Relaxed structures: Cs2YScS4

In Cs2YScS4, every Cs atom was replaced by Na or Rb. Each began in the structure of Cs2YScS4, and the atoms and the lattice relaxed within its symmetry.

Cs2YScS4 (P-3m1), relaxed in MS-PBEl (VASP):
{"group": "P-3m1", "cell": {"a": 4.034, "c": 16.12}, "sites": [["Cs", "2d", "1/3", "2/3", 0.2545], ["S", "2d", "1/3", "2/3", 0.5836], ["S", "2d", "1/3", "2/3", 0.907], ["Sc", "1b", 0, 0, 0.5], ["Y", "1a", 0, 0, 0]]}

Na2YScS4 (P-3m1), relaxed in PBEsol (Quantum ESPRESSO):
{"group": "P-3m1", "cell": {"a": 3.82, "c": 13.37}, "sites": [["Na", "2d", "1/3", "2/3", 0.2555], ["S", "2d", "1/3", "2/3", 0.6032], ["S", "2d", "1/3", "2/3", 0.8842], ["Sc", "1b", 0, 0, 0.5], ["Y", "1a", 0, 0, 0]]}

Na2YScS4 (P-3m1), relaxed in MS-PBEl (VASP):
{"group": "P-3m1", "cell": {"a": 3.879, "c": 13.596}, "sites": [["Na", "2d", "1/3", "2/3", 0.2539], ["S", "2d", "1/3", "2/3", 0.6035], ["S", "2d", "1/3", "2/3", 0.8854], ["Sc", "1b", 0, 0, 0.5], ["Y", "1a", 0, 0, 0]]}

Rb2YScS4 (P-3m1), relaxed in PBEsol (Quantum ESPRESSO):
{"group": "P-3m1", "cell": {"a": 3.911, "c": 15.031}, "sites": [["Rb", "2d", "1/3", "2/3", 0.2552], ["S", "2d", "1/3", "2/3", 0.5894], ["S", "2d", "1/3", "2/3", 0.8996], ["Sc", "1b", 0, 0, 0.5], ["Y", "1a", 0, 0, 0]]}

Rb2YScS4 (P-3m1), relaxed in MS-PBEl (VASP):
{"group": "P-3m1", "cell": {"a": 4.0, "c": 15.434}, "sites": [["Rb", "2d", "1/3", "2/3", 0.2546], ["S", "2d", "1/3", "2/3", 0.5882], ["S", "2d", "1/3", "2/3", 0.902], ["Sc", "1b", 0, 0, 0.5], ["Y", "1a", 0, 0, 0]]}

Rb2YScS4 (P-3m1), held on the lattice of Cs2YScS4, relaxed in r2SCAN (VASP):
{"group": "P-3m1", "cell": {"a": 3.987, "c": 16.005}, "sites": [["Rb", "2d", "1/3", "2/3", 0.2544], ["S", "2d", "1/3", "2/3", 0.5866], ["S", "2d", "1/3", "2/3", 0.9037], ["Sc", "1b", 0, 0, 0.5], ["Y", "1a", 0, 0, 0]]}

Rb2YScS4 (P-3m1), held on the lattice of Cs2YScS4, relaxed in PBEsol (Quantum ESPRESSO):
{"group": "P-3m1", "cell": {"a": 3.93, "c": 15.71}, "sites": [["Rb", "2d", "1/3", "2/3", 0.2547], ["S", "2d", "1/3", "2/3", 0.5873], ["S", "2d", "1/3", "2/3", 0.9023], ["Sc", "1b", 0, 0, 0.5], ["Y", "1a", 0, 0, 0]]}

Rb2YScS4 (P-3m1), held on the lattice of Cs2YScS4, relaxed in MS-PBEl (VASP):
{"group": "P-3m1", "cell": {"a": 4.034, "c": 16.12}, "sites": [["Rb", "2d", "1/3", "2/3", 0.2542], ["S", "2d", "1/3", "2/3", 0.5859], ["S", "2d", "1/3", "2/3", 0.9049], ["Sc", "1b", 0, 0, 0.5], ["Y", "1a", 0, 0, 0]]}
